Sc3As2Bi (P-3m1)

This crystal was derived from Y3As2Bi (P-3m1) by replacing Y by Sc.

Our DFT code relaxed the cell in PBEsol, with our DFT code's soft PAW datasets, plane waves to 420 eV, Gaussian smearing of 0.1 eV. A copy was also relaxed with the hybrid HSE06 (our DFT code), the machine-learned potential MACE-MPA-0 and r2SCAN (our DFT code).

Computing times, on virtual CPUs of a shared Intel Xeon server
Method | k-points | One run
PBEsol (our DFT code) | 10×10×4 | 41 s on 1 CPU
r2SCAN (our DFT code) | 10×10×4 | 39 s on 1 CPU
rMS-RPBEl (VASP) | 10×10×4 | not given
HISS (our DFT code) | 8×8×3 | 41 s on 4 CPUs
HSE06 (our DFT code) | 8×8×3 | 38 s on 4 CPUs
MACE-MPA-0 | n/a | under 1 s on 1 CPU
One run is the wall time to compute the 6-atom cell from scratch, at fixed geometry with those k-points, plus any analysis of its bands, orbitals and charges, which differs between methods.

HSE06 tends to make a metal's bands too wide and its moments too large, so a GGA is often nearer to measurement. The density of states is a broadened average over interpolated bands, and can be 20% or more from the value at the Fermi level itself.

data_Sc3As2Bi
_symmetry_space_group_name_H-M 'P-3m1'
_symmetry_Int_Tables_number 164
_cell_length_a 3.886
_cell_length_b 3.886
_cell_length_c 9.973
_cell_angle_alpha 90
_cell_angle_beta 90
_cell_angle_gamma 120
loop_
_atom_site_label
_atom_site_fract_x
_atom_site_fract_y
_atom_site_fract_z
As1 0.6667 0.3333 0.1558
Sc1 0 0 0
Sc2 0.3333 0.6667 0.3023
Bi1 0 0 0.5

At 0 K, PBEsol finds no imaginary vibration at the zone centre.

Property | PBEsol | HSE06 | MACE-MPA-0 | r2SCAN
Formation energy (eV/atom) | −1.183 | −1.342 | −1.131 | −1.346
Volume per atom (Å³) | 21.74 | 22.38 | 22.62 | 22.51
Bulk modulus (GPa) | 82 | n/a | 76 | 81
Density of states at E_F (states/eV per atom) | 0.32 | 0.20 | n/a | 0.25
Shear modulus (GPa) | 41 | n/a | 42 | 47
Debye temperature from elasticity (K) | 303 | n/a | 309 | 326
Highest phonon at Γ (cm⁻¹) | 265 | 277 | 236 | 269

It has no band gap in PBEsol, and the states at the Fermi level are mainly Sc d and Bi p. It has none in HISS or HSE06 either.